Monoclinic Al3BN2Sb2 from first principles

This crystal was built from Ga3BN2As2 (Pm; itself made from GaN by substitution) by replacing As by Sb, then replacing Ga by Al.

Our DFT code relaxed the cell in r2SCAN+D3(BJ), with our DFT code's soft PAW datasets, plane waves to 500 eV, Gaussian smearing of 0.1 eV. A copy was also relaxed with the hybrid HSE06+D3(BJ) (our DFT code) and rVV10 (our DFT code).

Computing times, on virtual CPUs of a shared Intel Xeon server
Method | k-points | One run
r2SCAN+D3(BJ) (our DFT code) | 8×14×4 | 2.9 min on 4 CPUs
r2SCAN+D3(BJ) (VASP) | 8×14×4 | not given
rVV10 (our DFT code) | 8×14×4 | 3.3 min on 2 CPUs
r2SCAN+D4+SOC (our DFT code) | 8×14×4 | 6.4 min on 4 CPUs
sX-LDA (VASP) | 6×12×4 | not given
HSE06+D3(BJ) (our DFT code) | 7×11×3 | 6 min on 16 CPUs
One run is the wall time to compute the 8-atom cell from scratch, at fixed geometry with those k-points, plus any analysis of its bands, orbitals and charges, which differs between methods. sX-LDA (VASP) takes its exact exchange from every second k-point along each axis.

A machine-learned potential finds that this structure, once disturbed, distorts and gains at least 14 meV per atom. HSE06+D3(BJ) (our DFT code): In tests on layered crystals, this functional made a layer's own lattice about 1% too small, and put the layers about 3% too close. HSE06+D3(BJ) tends to make a metal's bands too wide and its moments too large, so a GGA is often nearer to measurement. The density of states is a broadened average over interpolated bands, and can be 20% or more from the value at the Fermi level itself.

Method | Formation energy (eV/atom) | Volume per atom (Å³) | Density of states at E_F (states/eV per atom)
r2SCAN+D3(BJ) | −0.340 | 16.54 | 0.23
HSE06+D3(BJ) | −0.313 | 15.22 | 0.22
rVV10 | −0.300 | 17.43 | 0.26

It has no band gap in r2SCAN+D3(BJ). It has none in sX-LDA or HSE06+D3(BJ) either. Local-orbital LDA in the program CP2K disagrees on the formation energy, giving −0.467 eV/atom.

The crystal is monoclinic (Pm). Its primitive cell in extended XYZ format, in Å:
8
Lattice="4.9774 0 0.2184 0 2.8612 0 0.2441 0 9.3043" pbc="T T T"
B 4.802 0 2.535
N 0.523 1.431 2.187
N 3.336 0 2.784
Al 2.439 1.431 2.014
Al 0.262 1.431 0.12
Al 3.157 0 4.744
Sb 3.019 1.431 8.583
Sb 0.616 0 5.711